Relaxed structures: HfZrN2

The amount of P in HfZrN2 was varied, by putting it in place of one N atom (site 2 of 4) in cells of 48 and 16 atoms. In each cell the atoms and the lattice relaxed.

HfZrN2 (P-6m2), relaxed in r2SCAN (VASP):
{"group": "P-6m2", "cell": {"a": 3.16, "c": 21.814}, "sites": [["Hf", "1e", "2/3", "1/3", 0], ["Hf", "1f", "2/3", "1/3", 0.5], ["Hf", "2h", "1/3", "2/3", 0.1239], ["N", "2g", 0, 0, 0.0617], ["N", "2g", 0, 0, 0.1847], ["N", "2g", 0, 0, 0.3118], ["N", "2g", 0, 0, 0.4388], ["Zr", "2h", "1/3", "2/3", 0.375], ["Zr", "2i", "2/3", "1/3", 0.2489]]}

HfZrN2 (P-6m2), relaxed in PBEsol (Quantum ESPRESSO):
{"group": "P-6m2", "cell": {"a": 3.143, "c": 21.66}, "sites": [["Hf", "1e", "2/3", "1/3", 0], ["Hf", "1f", "2/3", "1/3", 0.5], ["Hf", "2h", "1/3", "2/3", 0.1243], ["N", "2g", 0, 0, 0.0619], ["N", "2g", 0, 0, 0.1855], ["N", "2g", 0, 0, 0.312], ["N", "2g", 0, 0, 0.4384], ["Zr", "2h", "1/3", "2/3", 0.375], ["Zr", "2i", "2/3", "1/3", 0.2493]]}

HfZrN2 (P-6m2), relaxed in PBE (SIESTA):
{"group": "P-6m2", "cell": {"a": 3.179, "c": 21.985}, "sites": [["Hf", "1e", "2/3", "1/3", 0], ["Hf", "1f", "2/3", "1/3", 0.5], ["Hf", "2h", "1/3", "2/3", 0.1244], ["N", "2g", 0, 0, 0.0619], ["N", "2g", 0, 0, 0.1854], ["N", "2g", 0, 0, 0.312], ["N", "2g", 0, 0, 0.4384], ["Zr", "2h", "1/3", "2/3", 0.375], ["Zr", "2i", "2/3", "1/3", 0.2493]]}

P substituting for N (site 2 of 4) in HfZrN2 (P-6m2), 4.17% P, relaxed in r2SCAN (VASP):
{"group": "P31m", "cell": {"a": 5.513, "c": 21.966}, "sites": [["Hf", "3c", 0, 0.3312, 0.1268], ["Hf", "3c", 0, 0.3514, 0.8714], ["Hf", "3c", 0, 0.6482, 0.0046], ["Hf", "3c", 0, 0.6667, 0.4995], ["N", "1a", 0, 0, 0.0666], ["N", "1a", 0, 0, 0.1878], ["N", "1a", 0, 0, 0.3131], ["N", "1a", 0, 0, 0.4387], ["N", "1a", 0, 0, 0.56], ["N", "1a", 0, 0, 0.6854], ["N", "1a", 0, 0, 0.8104], ["N", "2b", "1/3", "2/3", 0.0653], ["N", "2b", "1/3", "2/3", 0.1871], ["N", "2b", "1/3", "2/3", 0.313], ["N", "2b", "1/3", "2/3", 0.4387], ["N", "2b", "1/3", "2/3", 0.56], ["N", "2b", "1/3", "2/3", 0.6859], ["N", "2b", "1/3", "2/3", 0.8117], ["N", "2b", "1/3", "2/3", 0.9383], ["P", "1a", 0, 0, 0.9382], ["Zr", "3c", 0, 0.3333, 0.3755], ["Zr", "3c", 0, 0.3336, 0.623], ["Zr", "3c", 0, 0.6665, 0.2509], ["Zr", "3c", 0, 0.6688, 0.7483]]}

P substituting for N (site 2 of 4) in HfZrN2 (P-6m2), 4.17% P, relaxed in PBEsol (Quantum ESPRESSO):
{"group": "P31m", "cell": {"a": 5.482, "c": 21.818}, "sites": [["Hf", "3c", 0, 0.3313, 0.1272], ["Hf", "3c", 0, 0.3517, 0.8709], ["Hf", "3c", 0, 0.6479, 0.0047], ["Hf", "3c", 0, 0.6667, 0.4995], ["N", "1a", 0, 0, 0.0664], ["N", "1a", 0, 0, 0.1885], ["N", "1a", 0, 0, 0.3133], ["N", "1a", 0, 0, 0.4384], ["N", "1a", 0, 0, 0.5603], ["N", "1a", 0, 0, 0.6851], ["N", "1a", 0, 0, 0.8101], ["N", "2b", "1/3", "2/3", 0.0658], ["N", "2b", "1/3", "2/3", 0.188], ["N", "2b", "1/3", "2/3", 0.3133], ["N", "2b", "1/3", "2/3", 0.4384], ["N", "2b", "1/3", "2/3", 0.5603], ["N", "2b", "1/3", "2/3", 0.6856], ["N", "2b", "1/3", "2/3", 0.8106], ["N", "2b", "1/3", "2/3", 0.9381], ["P", "1a", 0, 0, 0.938], ["Zr", "3c", 0, 0.3333, 0.3755], ["Zr", "3c", 0, 0.3335, 0.623], ["Zr", "3c", 0, 0.6665, 0.2513], ["Zr", "3c", 0, 0.6687, 0.7478]]}

P substituting for N (site 2 of 4) in HfZrN2 (P-6m2), 12.5% P, relaxed in r2SCAN (VASP):
16
Lattice="3.2052 0 0 -1.6026 2.7758 0 0 0 22.495" pbc="T T T"
Hf 1.603 0.925 0.416
N 0 0 1.689
Hf 0 1.851 3.022
N 0 0 4.355
Zr 1.603 0.925 5.766
N 0 0 7.114
Zr 0 1.851 8.473
N 0 0 9.868
Hf 1.603 0.925 11.211
N 0 0 12.525
Zr 0 1.851 13.893
N 0 0 15.285
Zr 1.603 0.925 16.662
N 0 0 18.04
Hf 0 1.851 19.289
P 0 0 21.104

P substituting for N (site 2 of 4) in HfZrN2 (P-6m2), 12.5% P, relaxed in PBEsol (Quantum ESPRESSO):
16
Lattice="3.1836 0 0 -1.5918 2.7571 0 0 0 22.3749" pbc="T T T"
Hf 1.592 0.919 0.424
N 0 0 1.696
Hf 0 1.838 3.024
N 0 0 4.355
Zr 1.592 0.919 5.746
N 0 0 7.085
Zr 0 1.838 8.431
N 0 0 9.808
Hf 1.592 0.919 11.147
N 0 0 12.463
Zr 0 1.838 13.816
N 0 0 15.191
Zr 1.592 0.919 16.555
N 0 0 17.914
Hf 0 1.838 19.17
P 0 0 20.987

P substituting for N (site 2 of 4) in HfZrN2 (P-6m2), 12.5% P, relaxed in PBE (SIESTA):
16
Lattice="3.2222 0 0 -1.6111 2.7905 0 0 0 22.6791" pbc="T T T"
Hf 1.611 0.93 0.415
N 0 0 1.71
Hf 0 1.86 3.058
N 0 0 4.408
Zr 1.611 0.93 5.818
N 0 0 7.178
Zr 0 1.86 8.545
N 0 0 9.941
Hf 1.611 0.93 11.298
N 0 0 12.635
Zr 0 1.86 14.013
N 0 0 15.403
Zr 1.611 0.93 16.787
N 0 0 18.167
Hf 0 1.86 19.444
P 0 0 21.273
